Computed properties of Ba2MgTe2F2 (P-4m2)

Ba2MgTe2F2 was derived from Ba2ZnTe2F2 (P-4m2) by replacing Zn by Mg.

Method
The geometry is from HSE06 (our DFT code, 420 eV cutoff) under symmetry constraints. Single-point runs followed with HLE17 (VASP). Values from r2SCAN (our DFT code) and the machine-learned potential SevenNet-0 follow a separate relaxation.

Computing times, on virtual CPUs of a shared AMD EPYC server
Method | k-points | One run
HSE06 (our DFT code) | 6×6×3 | 68 s on 2 CPUs
r2SCAN (our DFT code) | 6×6×3 | 53 s on 1 CPU
LAK (VASP) | 6×6×3 | not given
HLE17 (VASP) | 6×6×3 | not given
PBE0 (our DFT code) | 4×4×2 | 66 s on 1 CPU
SevenNet-0 | n/a | under 1 s on 1 CPU
One run is the wall time to compute the 7-atom cell from scratch, at fixed geometry with those k-points, plus any analysis of its bands, orbitals and charges, which differs between methods. Semilocal runs correct the energies, forces and stresses of PBE0 (our DFT code) for a coarse k-mesh, and a single run's time leaves them out.

Spin-orbit coupling is left out of the properties listed below, though the crystal holds Te. HLE17 is the meta-GGA TPSS with its exchange raised by a quarter and its correlation halved, for band gaps.

Structure
The crystal is tetragonal, P-4m2 (No. 115), with a = 4.447 Å, c = 10.034 Å. Its sites are F 1c (1/2, 1/2, 1/2), 1d (0, 0, 1/2); Mg 1a (0, 0, 0); Te 2g (1/2, 0, 0.1725); Ba 2g (0, 1/2, 0.3538). Ba has 4 F at 2.66 Å; Mg has 4 Te at 2.82 Å.

Stability
At 0 K, HSE06 finds no imaginary vibration at the zone centre.

Properties
Property | Method and value
Band gap (eV) | HSE06 gives 3.17, r2SCAN gives 2.83, HLE17 gives 3.01
Formation energy (eV/atom) | HSE06 gives −2.615, r2SCAN gives −2.715, SevenNet-0 gives −2.463
Volume per atom (Å³) | HSE06 gives 28.34, r2SCAN gives 28.35, SevenNet-0 gives 28.92
Bulk modulus (GPa) | SevenNet-0 gives 38
Harmonic-mean electron mass (m_e) | r2SCAN gives 0.406, HLE17 gives 0.399
Shear modulus (GPa) | SevenNet-0 gives 16
Debye temperature from elasticity (K) | SevenNet-0 gives 196
Highest TO phonon at Γ (cm⁻¹) | HSE06 gives 308, r2SCAN gives 307, SevenNet-0 gives 277